Computed properties of Li2AgAs (Cmcm)

Li2AgAs was modelled from Li2AgSb (Cmcm; itself made from Na2AgSb by substitution) by replacing Sb by As.

We optimised the atoms and lattice with plane-wave PBE in VASP, keeping the symmetry. For comparison we relaxed it with the machine-learned potential MACE-MPA-0.

Computing times, on virtual CPUs of a shared server
Method | k-points | One run
PBE (VASP) | 5×5×4 | 74 s on 1 CPU
MACE-MPA-0 | n/a | under 1 s on 1 CPU
One run is the wall time to compute the 8-atom cell from scratch, at fixed geometry with those k-points, plus any analysis of its bands, orbitals and charges, which differs between methods.

data_Li2AgAs
_symmetry_space_group_name_H-M 'Cmcm'
_symmetry_Int_Tables_number 63
_cell_length_a 7.686
_cell_length_b 6.82
_cell_length_c 5.481
_cell_angle_alpha 90
_cell_angle_beta 90
_cell_angle_gamma 90
loop_
_atom_site_label
_atom_site_fract_x
_atom_site_fract_y
_atom_site_fract_z
Li1 0.3175 0.3466 0.25
Ag1 0 0.5 0
As1 0 0.1835 0.25

Band gap (eV): PBE gives 0.09
Formation energy (eV/atom): PBE gives −0.477, MACE-MPA-0 gives −0.456
Volume per atom (Å³): PBE gives 17.96, MACE-MPA-0 gives 18.10
Bulk modulus (GPa): PBE gives 37
Shear modulus (GPa): PBE gives 14
Debye temperature from elasticity (K): PBE gives 224
Highest TO phonon at Γ (cm⁻¹): PBE gives 374, MACE-MPA-0 gives 362

At 0 K, PBE finds a vibration that is very soft or unstable.